Relaxed structures: Eu2PI

One point defect at a time was put into Eu2PI: I vacancy; Eu vacancy. The perfect cell has 28 atoms. Its lattice was held, and the atoms relaxed.

Eu2PI (R-3m), spin-polarized, relaxed in PBEsol:
{"group": "R-3m", "cell": {"a": 4.269, "c": 22.251}, "sites": [["Eu", "6c", 0, 0, 0.2661], ["I", "3b", 0, 0, 0.5], ["P", "3a", 0, 0, 0]]}

Eu2PI (R-3m), spin-polarized, relaxed in r2SCAN:
{"group": "R-3m", "cell": {"a": 4.388, "c": 22.929}, "sites": [["Eu", "6c", 0, 0, 0.2674], ["I", "3b", 0, 0, 0.5], ["P", "3a", 0, 0, 0]]}

A neutral I vacancy in Eu2PI (R-3m), 28-atom cell, spin-polarized, relaxed in PBEsol:
{"group": "R-3", "cell": {"a": 11.294, "c": 22.251}, "sites": [["Eu", "6c", 0, 0, 0.2345], ["Eu", "18f", 0.0461, 0.8114, 0.9007], ["Eu", "18f", 0.0476, 0.8096, 0.4327], ["I", "18f", 0.0495, 0.809, 0.6667], ["P", "3b", 0, 0, 0.5], ["P", "18f", 0.0461, 0.8077, 0.1676]]}

A neutral I vacancy in Eu2PI (R-3m), 28-atom cell, spin-polarized, relaxed in r2SCAN:
{"group": "R-3", "cell": {"a": 11.611, "c": 22.929}, "sites": [["Eu", "6c", 0, 0, 0.2329], ["Eu", "18f", 0.0465, 0.8111, 0.8997], ["Eu", "18f", 0.0478, 0.8096, 0.434], ["I", "18f", 0.0493, 0.8092, 0.6667], ["P", "3b", 0, 0, 0.5], ["P", "18f", 0.0465, 0.8081, 0.1672]]}

A neutral Eu vacancy in Eu2PI (R-3m), 28-atom cell, spin-polarized, relaxed in PBEsol:
{"group": "R3", "cell": {"a": 11.294, "c": 22.251}, "sites": [["Eu", "3a", 0, 0, 0.7326], ["Eu", "9b", 0.0443, 0.8134, 0.3974], ["Eu", "9b", 0.0533, 0.8111, 0.9326], ["Eu", "9b", 0.1391, 0.4253, 0.266], ["Eu", "9b", 0.1495, 0.4298, 0.7359], ["I", "3a", 0, 0, 0.5002], ["I", "9b", 0.0507, 0.8089, 0.1665], ["I", "9b", 0.1459, 0.4291, 0.4994], ["P", "3a", 0, 0, 0.9991], ["P", "9b", 0.045, 0.8072, 0.6658], ["P", "9b", 0.1313, 0.4156, 0.0036]]}

A neutral Eu vacancy in Eu2PI (R-3m), 28-atom cell, spin-polarized, relaxed in r2SCAN:
{"group": "R3", "cell": {"a": 11.611, "c": 22.929}, "sites": [["Eu", "3a", 0, 0, 0.7313], ["Eu", "9b", 0.0444, 0.8148, 0.3955], ["Eu", "9b", 0.0538, 0.8108, 0.9341], ["Eu", "9b", 0.1382, 0.4241, 0.2673], ["Eu", "9b", 0.1506, 0.4302, 0.735], ["I", "3a", 0, 0, 0.5], ["I", "9b", 0.051, 0.8059, 0.1658], ["I", "9b", 0.1456, 0.43, 0.4997], ["P", "3a", 0, 0, 0.9992], ["P", "9b", 0.0448, 0.8073, 0.6658], ["P", "9b", 0.1297, 0.4133, 0.0045]]}
